Relaxed structures: SnO

The crystal structure of SnO was changed from Cmc21 to Cmce, zinc blende or Pmn21. The composition was held, and the atoms and the lattice relaxed within each structure's symmetry.

SnO (Cmc21), unstable to distortion according to a learned potential, relaxed in LDA (CP2K):
{"group": "Cmc2_1", "cell": {"a": 4.525, "b": 5.044, "c": 11.81}, "sites": [["O", "4a", 0, 0.0308, 0.8226], ["O", "4a", 0, 0.4832, 0.9482], ["Sn", "4a", 0, 0.0699, 0.002], ["Sn", "4a", 0, 0.4435, 0.7688]]}

SnO (F-43m), unstable to distortion according to a learned potential, relaxed in rev-vdW-DF2 (VASP):
{"group": "F-43m", "cell": {"a": 5.443}, "sites": [["O", "4d", 0.25, 0.25, 0.75], ["Sn", "4a", 0, 0, 0]]}

SnO (F-43m), unstable to distortion according to a learned potential, relaxed in LDA (CP2K):
{"group": "F-43m", "cell": {"a": 5.343}, "sites": [["O", "4d", 0.25, 0.25, 0.75], ["Sn", "4a", 0, 0, 0]]}

SnO (Pmn21), relaxed in LDA (CP2K):
{"group": "Pmn2_1", "cell": {"a": 3.298, "b": 5.692, "c": 3.776}, "sites": [["O", "2a", 0, 0.8842, 0.7204], ["Sn", "2a", 0, 0.2338, 0.5296]]}
